Relaxed structures: WSeS

The amount of Bi in WSeS was varied, by putting it in place of one Se atom (site 3 of 3) in cells of 36 and 18 atoms. In each cell the atoms and the lattice relaxed.

Bi substituting for Se (site 3 of 3) in WSeS (P3m1), 8.33% Bi, spin-polarized, relaxed in PBE+D3(BJ) (VASP):
{"group": "P3m1", "cell": {"a": 6.438, "c": 18.953}, "sites": [["Bi", "1a", 0, 0, 0.7717], ["S", "1b", "1/3", "2/3", 0.2469], ["S", "1b", "1/3", "2/3", 0.4106], ["S", "1c", "2/3", "1/3", 0.0958], ["S", "3d", 0.1663, 0.3326, 0.0955], ["S", "3d", 0.3334, 0.1667, 0.2469], ["S", "3d", 0.3334, 0.1667, 0.4106], ["Se", "1a", 0, 0, 0.5649], ["Se", "1c", "2/3", "1/3", 0.9231], ["Se", "3d", 0.0011, 0.5006, 0.7461], ["Se", "3d", 0.1679, 0.3358, 0.9237], ["Se", "3d", 0.5004, 0.0007, 0.566], ["W", "1a", 0, 0, 0.0139], ["W", "1b", "1/3", "2/3", 0.6564], ["W", "1c", "2/3", "1/3", 0.3288], ["W", "3d", 0.1667, 0.3334, 0.3288], ["W", "3d", 0.3282, 0.1641, 0.6555], ["W", "3d", 0.5004, 0.0007, 0.0146]]}

Bi substituting for Se (site 3 of 3) in WSeS (P3m1), 16.7% Bi, spin-polarized, relaxed in PBE+D3(BJ) (VASP):
18
Lattice="1.6088 -2.7865 0 -3.2176 0 0 0 0 -38.1217" pbc="T T T"
Se -1.609 -0.929 -36.478
Se 0 0 -33.429
W 0 -1.858 -31.721
Se 0 0 -30.01
S 0 -1.858 -27.075
W -1.609 -0.929 -25.524
S 0 -1.858 -23.972
S -1.609 -0.929 -21.103
W 0 0 -19.565
Se -1.609 -0.929 -17.841
Bi 0 0 -14.523
W 0 -1.858 -12.23
Se 0 0 -10.54
S 0 -1.858 -7.585
W -1.609 -0.929 -6.033
S 0 -1.858 -4.481
S -1.609 -0.929 -1.615
W 0 0 -0.077
